Tetragonal Cs2NaLiS2 from first principles

Cs2NaLiS2 was modelled from K2NaLiS2 (P-4m2) by replacing K by Cs.

GPAW relaxed the cell in PBEsol, with GPAW's PBE PAW data sets, plane waves to 500 eV, Gaussian smearing of 0.02 eV. That geometry also served for the hybrid HSE06 (Quantum ESPRESSO). A copy was also relaxed with the machine-learned potential PET-OMat-S and r2SCAN (VASP).

Computing times, on virtual CPUs of a shared Intel Xeon server
Method | k-points | One run
PBEsol (GPAW) | 5×5×3 | 21 s on 2 CPUs
r2SCAN (VASP) | 5×5×3 | not given
rMGGAC (VASP) | 5×5×3 | not given
HSE06 (Quantum ESPRESSO) | 3×3×2 | not given
DD-PBE0 (VASP) | 3×3×2 | not given
PET-OMat-S | n/a | under 1 s on 1 CPU
One run is the wall time to compute the 6-atom cell from scratch, at fixed geometry with those k-points, plus any analysis of its bands, orbitals and charges, which differs between methods. One run of DD-PBE0 (VASP) leaves out the run for its permittivity.

The formation energy's elemental references include the S8 molecule.

Tetragonal, P-4m2 (No. 115), with a = 4.623 Å, c = 7.709 Å
Li 1b (1/2, 1/2, 0)
Na 1a (0, 0, 0)
S 2g (1/2, 0, 0.183)
Cs 2g (0, 1/2, 0.346)

Property | Method and value
Band gap (eV) | PBEsol gives 2.61, HSE06 gives 3.56, r2SCAN gives 3.04
Formation energy (eV/atom) | PBEsol gives −1.151, PET-OMat-S gives −1.109, r2SCAN gives −1.324
Volume per atom (Å³) | PBEsol gives 27.45, PET-OMat-S gives 29.19, r2SCAN gives 28.37
Bulk modulus (GPa) | PBEsol gives 24, PET-OMat-S gives 20
Harmonic-mean electron mass (m_e) | PBEsol gives 0.691
Harmonic-mean hole mass (m_e) | PBEsol gives 1.19, r2SCAN gives 1.34
Shear modulus (GPa) | PBEsol gives 12, PET-OMat-S gives 10
Debye temperature from elasticity (K) | PBEsol gives 203, PET-OMat-S gives 186

In PBEsol the gap is indirect; the valence edge is mainly S p; the conduction edge is mainly Cs d.

At 0 K, PBEsol finds no imaginary vibration at the zone centre, though PET-OMat-S finds a vibration that is very soft or unstable.